Relaxed structures: Al

Films of Al with (10-10) faces were cut to different thicknesses. Each has the bulk's composition, and bare surfaces. The in-plane lattice was held at the bulk's, and all atoms relaxed.

The (10-10) surface of Al (P63/mmc), 9.8 Å film, relaxed in PBE (VASP):
8
Lattice="2.8569 0 0 0 4.7037 0 0 0 21.2009" pbc="T T F"
Al 1.428 3.528 6.575
Al 0 1.176 7.257
Al 0 3.528 9.001
Al 1.428 1.176 9.773
Al 1.428 3.528 11.428
Al 0 1.176 12.2
Al 0 3.528 13.944
Al 1.428 1.176 14.626

The (10-10) surface of Al (P63/mmc), 14.8 Å film, relaxed in PBE (VASP):
12
Lattice="2.8569 0 0 0 4.7037 0 0 0 26.1215" pbc="T T F"
Al 1.428 3.528 6.484
Al 0 1.176 7.128
Al 0 3.528 8.948
Al 1.428 1.176 9.721
Al 1.428 3.528 11.41
Al 0 1.176 12.221
Al 0 3.528 13.901
Al 1.428 1.176 14.711
Al 1.428 3.528 16.4
Al 0 1.176 17.173
Al 0 3.528 18.994
Al 1.428 1.176 19.637

The (10-10) surface of Al (P63/mmc), 19.7 Å film, relaxed in PBEsol (GPAW):
16
Lattice="2.8432 0 0 0 4.6766 0 0 0 31.042" pbc="T T F"
Al 1.422 3.507 6.63
Al 0 1.169 7.249
Al 0 3.507 9.034
Al 1.422 1.169 9.776
Al 1.422 3.507 11.451
Al 0 1.169 12.249
Al 0 3.507 13.889
Al 1.422 1.169 14.706
Al 1.422 3.507 16.336
Al 0 1.169 17.153
Al 0 3.507 18.793
Al 1.422 1.169 19.591
Al 1.422 3.507 21.266
Al 0 1.169 22.008
Al 0 3.507 23.793
Al 1.422 1.169 24.412

The (10-10) surface of Al (P63/mmc), 19.7 Å film, relaxed in PBE (VASP):
16
Lattice="2.8569 0 0 0 4.7037 0 0 0 31.042" pbc="T T F"
Al 1.428 3.528 6.588
Al 0 1.176 7.201
Al 0 3.528 9.004
Al 1.428 1.176 9.745
Al 1.428 3.528 11.431
Al 0 1.176 12.231
Al 0 3.528 13.882
Al 1.428 1.176 14.702
Al 1.428 3.528 16.34
Al 0 1.176 17.16
Al 0 3.528 18.811
Al 1.428 1.176 19.611
Al 1.428 3.528 21.297
Al 0 1.176 22.038
Al 0 3.528 23.841
Al 1.428 1.176 24.454
